Computed properties of Zn2GeSiSbAs3 (P1)

Zn2GeSiSbAs3 was derived from Zn2GeSiAs4 (I-4) by replacing 25% of the As by Sb in an ordered pattern.

The DFT code relaxed the cell in r2SCAN, with the DFT code's soft PAW datasets, plane waves to 500 eV, Gaussian smearing of 0.02 eV. A copy was also relaxed with the hybrid HSE06 and PBEsol.

Computing times, on virtual CPUs of a shared AMD EPYC server
Method | k-points | One run
r2SCAN | 6×6×6 | 4.1 min on 1 CPU
PBEsol | 6×6×6 | 2.2 min on 1 CPU
HSE06 | 3×3×3 | 1.9 min on 1 CPU
One run is the wall time to compute the 8-atom cell from scratch, at fixed geometry with those k-points, plus any analysis of its bands, orbitals and charges, which differs between methods. Semilocal runs correct the energies, forces and stresses of HSE06 for a coarse k-mesh, and a single run's time leaves them out.

Spin-orbit coupling is left out of the properties listed below, though the crystal holds Sb. The HSE06 k-mesh is coarse, which can put its gap about 0.05 eV off.

The crystal is triclinic (P1). Its primitive cell in extended XYZ format, in Å:
8
Lattice="-2.855 2.8755 5.6389 2.9092 -2.8657 5.6615 2.8586 2.8693 -5.6339" pbc="T T T"
Si 0.082 2.947 2.875
Zn 0.078 5.668 -0.066
Zn 2.818 -0.072 2.898
Ge -0.036 0.071 5.613
Sb 1.509 -1.422 7.095
As 1.487 1.415 -1.43
As 1.415 4.297 1.452
As 1.416 1.483 4.217

Band gap (eV): r2SCAN gives 0.63, HSE06 gives 1.03, PBEsol gives 0.30
Formation energy (eV/atom): r2SCAN gives −0.183, HSE06 gives −0.194, PBEsol gives −0.087
Volume per atom (Å³): r2SCAN gives 23.40, HSE06 gives 23.61, PBEsol gives 23.17
Bulk modulus (GPa): PBEsol gives 66
Harmonic-mean electron mass (m_e): r2SCAN gives 0.156, HSE06 gives 0.163, PBEsol gives 0.135
Harmonic-mean hole mass (m_e): r2SCAN gives 0.13, HSE06 gives 0.15

In r2SCAN the gap is indirect; the valence edge is mainly As p and Sb p.

At 0 K, r2SCAN finds no imaginary vibration at the zone centre. Its r2SCAN energy of mixing from Zn2GeSiAs4 and Zn2GeSiSb4 in the I-4 structure is +19 meV/atom.